Relaxed structures: ZrPt3Si3Ge

Hydrostatic pressure was applied to ZrPt3Si3Ge. The atoms and the lattice relaxed at each pressure.

ZrPt3Si3Ge (Pm), at 4 GPa, relaxed in PBEsol (Quantum ESPRESSO):
{"group": "Pm", "cell": {"a": 5.599, "b": 3.811, "c": 5.869, "beta": 101.15}, "sites": [["Ge", "1b", 0.3686, 0.5, 0.8188], ["Pt", "1a", 0.5503, 0, 0.6521], ["Pt", "1b", 0.4517, 0.5, 0.2678], ["Pt", "1b", 0.9402, 0.5, 0.2252], ["Si", "1a", 0.1358, 0, 0.4325], ["Si", "1a", 0.649, 0, 0.0941], ["Si", "1b", 0.8253, 0.5, 0.6034], ["Zr", "1a", 0.0792, 0, 0.9062]]}

ZrPt3Si3Ge (Pm), at 8 GPa, relaxed in PBEsol (Quantum ESPRESSO):
{"group": "Pm", "cell": {"a": 5.553, "b": 3.802, "c": 5.805, "beta": 101.36}, "sites": [["Ge", "1b", 0.3686, 0.5, 0.8151], ["Pt", "1a", 0.5537, 0, 0.6507], ["Pt", "1b", 0.4486, 0.5, 0.2689], ["Pt", "1b", 0.9367, 0.5, 0.2226], ["Si", "1a", 0.1336, 0, 0.4336], ["Si", "1a", 0.6464, 0, 0.0944], ["Si", "1b", 0.8296, 0.5, 0.606], ["Zr", "1a", 0.0829, 0, 0.9087]]}

ZrPt3Si3Ge (Pm), at 12 GPa, relaxed in PBEsol (Quantum ESPRESSO):
{"group": "Pm", "cell": {"a": 5.511, "b": 3.793, "c": 5.747, "beta": 101.51}, "sites": [["Ge", "1b", 0.3683, 0.5, 0.8116], ["Pt", "1a", 0.5564, 0, 0.6492], ["Pt", "1b", 0.4463, 0.5, 0.2694], ["Pt", "1b", 0.9341, 0.5, 0.2208], ["Si", "1a", 0.1314, 0, 0.435], ["Si", "1a", 0.6444, 0, 0.0946], ["Si", "1b", 0.8333, 0.5, 0.6085], ["Zr", "1a", 0.0857, 0, 0.911]]}
